Relaxed structures: HfZrO4

Films of HfZrO4 with (010) faces were cut to different thicknesses. Each has the bulk's composition, and bare surfaces. Indices refer to the conventional cell of the ordered crystal (Pmmn). On the tetragonal axes of the simpler crystal in which Zr and Hf aren't told apart, (010) is of the type {100}. The in-plane lattice was held at the bulk's, and all atoms relaxed.

The (010) surface of HfZrO4 (Pmmn), 3.6 Å film, relaxed in PBEsol (VASP):
12
Lattice="10.308 0 0 0 3.569 0 0 0 14.7846" pbc="T T F"
O 2.474 0 6.442
O 5.238 0 6.442
O 0.091 0 6.46
O 7.659 0 6.459
Hf 1.282 1.784 6.908
Zr 6.449 1.784 6.913
Zr 3.859 0 7.872
Hf 9.026 0 7.877
O 2.649 1.784 8.326
O 5.07 1.784 8.343
O 7.834 1.784 8.342
O 10.217 1.784 8.325

The (010) surface of HfZrO4 (Pmmn), 5.4 Å film, relaxed in PBEsol (VASP):
18
Lattice="10.308 0 0 0 3.569 0 0 0 16.5692" pbc="T T F"
O 2.337 0 6.408
O 7.515 0 6.409
O 5.052 0 6.544
O 10.211 0 6.565
Hf 1.279 1.784 6.679
Zr 6.446 1.784 6.655
Zr 3.929 0 8.285
Hf 9.09 0 8.285
O 0.048 1.784 8.285
O 2.602 1.784 8.285
O 5.213 1.784 8.285
O 7.806 1.784 8.285
Hf 1.279 1.784 9.891
Zr 6.446 1.784 9.914
O 5.052 0 10.025
O 10.211 0 10.005
O 2.337 0 10.162
O 7.515 0 10.16

The (010) surface of HfZrO4 (Pmmn), 7.1 Å film, relaxed in PBEsol (VASP):
24
Lattice="10.308 0 0 0 3.569 0 0 0 18.3539" pbc="T T F"
O 2.932 0 6.342
O 0.545 0 6.43
O 5.696 0 6.381
O 8.12 0 6.357
Zr 6.972 1.784 6.75
Hf 1.8 1.784 6.772
Zr 4.337 0 7.852
Hf 9.49 0 7.879
O 3.211 1.784 8.155
O 8.395 1.784 8.159
O 0.543 1.784 8.332
O 5.699 1.784 8.317
O 4.609 0 10.037
O 9.765 0 10.022
O 1.913 0 10.195
O 7.097 0 10.199
Hf 0.818 1.784 10.475
Zr 5.971 1.784 10.502
Zr 3.336 0 11.604
Hf 8.508 0 11.582
O 9.763 1.784 11.924
O 2.188 1.784 11.997
O 4.612 1.784 11.973
O 7.376 1.784 12.012
